Relaxed structures: Ga3AlO6

A uniaxial stress strained Ga3AlO6 along [010]. Positive strain is tensile. Indices refer to the conventional cell of the ordered crystal (Cm). The atoms and the rest of the lattice relaxed, so that the only stress is the imposed one.

Ga3AlO6 (Cm), -2% uniaxial strain along [010], relaxed in PBEsol (VASP):
{"group": "Cm", "cell": {"a": 12.268, "b": 2.946, "c": 5.773, "beta": 103.79}, "sites": [["Al", "2a", 0.3409, 0, 0.6835], ["Ga", "2a", 0.089, 0, 0.7936], ["Ga", "2a", 0.1589, 0.5, 0.3173], ["Ga", "2a", 0.4057, 0.5, 0.2014], ["O", "2a", 0.1685, 0, 0.107], ["O", "2a", 0.1771, 0, 0.5697], ["O", "2a", 0.3284, 0.5, 0.4452], ["O", "2a", 0.3362, 0.5, 0.8831], ["O", "2a", 0.4972, 0, 0.2576], ["O", "2a", 0.498, 0, 0.7415]]}

Ga3AlO6 (Cm), -1% uniaxial strain along [010], relaxed in PBEsol (VASP):
10
Lattice="2.9761 0.0001 0 0.0001 1.3923 5.6031 -1.4881 -6.1046 0.0083" pbc="T T T"
O 0 -1.834 0.661
Ga 1.487 -4.732 1.163
O 1.488 0.341 1.446
Al 1.488 -1.503 1.774
O 1.488 -3.344 2.418
O 0 -1.321 3.111
Ga 0 -3.212 3.833
O 1.488 0.994 4.162
Ga 0.001 -0.036 4.477
O 1.488 -2.809 5.004

Ga3AlO6 (Cm), +1% uniaxial strain along [010], relaxed in PBEsol (VASP):
{"group": "Cm", "cell": {"a": 12.09, "b": 3.036, "c": 5.776, "beta": 104.06}, "sites": [["Al", "2a", 0.1592, 0.5, 0.3153], ["Ga", "2a", 0.0936, 0, 0.799], ["Ga", "2a", 0.3408, 0, 0.6837], ["Ga", "2a", 0.4114, 0.5, 0.2061], ["O", "2a", 0.0004, 0.5, 0.2573], ["O", "2a", 0.0044, 0.5, 0.7436], ["O", "2a", 0.1631, 0, 0.1188], ["O", "2a", 0.1712, 0, 0.5545], ["O", "2a", 0.3232, 0.5, 0.4312], ["O", "2a", 0.3324, 0.5, 0.8905]]}

Ga3AlO6 (Cm), +2% uniaxial strain along [010], relaxed in PBEsol (VASP):
{"group": "Cm", "cell": {"a": 12.031, "b": 3.066, "c": 5.777, "beta": 104.15}, "sites": [["Al", "2a", 0.3408, 0, 0.6852], ["Ga", "2a", 0.0883, 0, 0.794], ["Ga", "2a", 0.1592, 0.5, 0.3159], ["Ga", "2a", 0.4066, 0.5, 0.2009], ["O", "2a", 0.0001, 0.5, 0.743], ["O", "2a", 0.1671, 0, 0.1103], ["O", "2a", 0.1767, 0, 0.5685], ["O", "2a", 0.3289, 0.5, 0.4456], ["O", "2a", 0.3372, 0.5, 0.8806], ["O", "2a", 0.495, 0, 0.2561]]}

Ga3AlO6 (Cm), +2% uniaxial strain along [010], other dimensions held, relaxed in PBEsol (VASP):
{"group": "Cm", "cell": {"a": 12.149, "b": 3.066, "c": 5.776, "beta": 103.97}, "sites": [["Al", "2a", 0.1591, 0.5, 0.3147], ["Ga", "2a", 0.0922, 0, 0.798], ["Ga", "2a", 0.3407, 0, 0.684], ["Ga", "2a", 0.4126, 0.5, 0.2071], ["O", "2a", 0.0005, 0.5, 0.2585], ["O", "2a", 0.0043, 0.5, 0.7426], ["O", "2a", 0.1615, 0, 0.1184], ["O", "2a", 0.1717, 0, 0.556], ["O", "2a", 0.3227, 0.5, 0.4298], ["O", "2a", 0.3346, 0.5, 0.8906]]}
